Cubic MgAgAuSn from first principles

MgAgAuSn was modelled from MgAgHgSn (F-43m; itself made from Mg2IrAg by substitution) by replacing Hg by Au.

Method
We optimised the atoms and lattice with plane-wave PBEsol in GPAW, keeping the symmetry. For comparison we relaxed it with the machine-learned potential PET-OMAD-S and revPBE+D3(BJ) (VASP).

Computing times, on virtual CPUs of a shared server
Method | k-points | One run
PBEsol (GPAW) | 9×9×9 | 44 s on 2 CPUs
revPBE+D3(BJ) (VASP) | 9×9×9 | not given
r2SCAN (VASP) | 9×9×9 | not given
PET-OMAD-S | n/a | under 1 s on 1 CPU
One run is the wall time to compute the 4-atom cell from scratch, at fixed geometry with those k-points, plus any analysis of its bands, orbitals and charges, which differs between methods.

A machine-learned potential finds that this structure, once disturbed, distorts and gains at least 22 meV per atom. The density of states is a broadened average over interpolated bands, and can be 20% or more from the value at the Fermi level itself. The Fermi velocity is from interpolated bands, which at times puts it 10 to 20% too low.

Properties
Property | Method and value
Formation energy (eV/atom) | PBEsol gives −0.241, PET-OMAD-S gives −0.228, revPBE+D3(BJ) gives −0.259
Volume per atom (Å³) | PBEsol gives 18.97, PET-OMAD-S gives 18.94, revPBE+D3(BJ) gives 18.57
Density of states at E_F (states/eV per atom) | PBEsol gives 0.30, revPBE+D3(BJ) gives 0.29
Mean Fermi velocity (10⁵ m/s) | PBEsol gives 9.1, revPBE+D3(BJ) gives 9.0

It has no band gap in PBEsol.

Stability
At 0 K, PET-OMAD-S finds it unstable against strain.

Structure
Cubic, F-43m (No. 216), with a = 6.721 Å
Mg 4c (1/4, 1/4, 1/4)
Ag 4b (0, 0, 1/2)
Sn 4d (1/4, 1/4, 3/4)
Au 4a (0, 0, 0)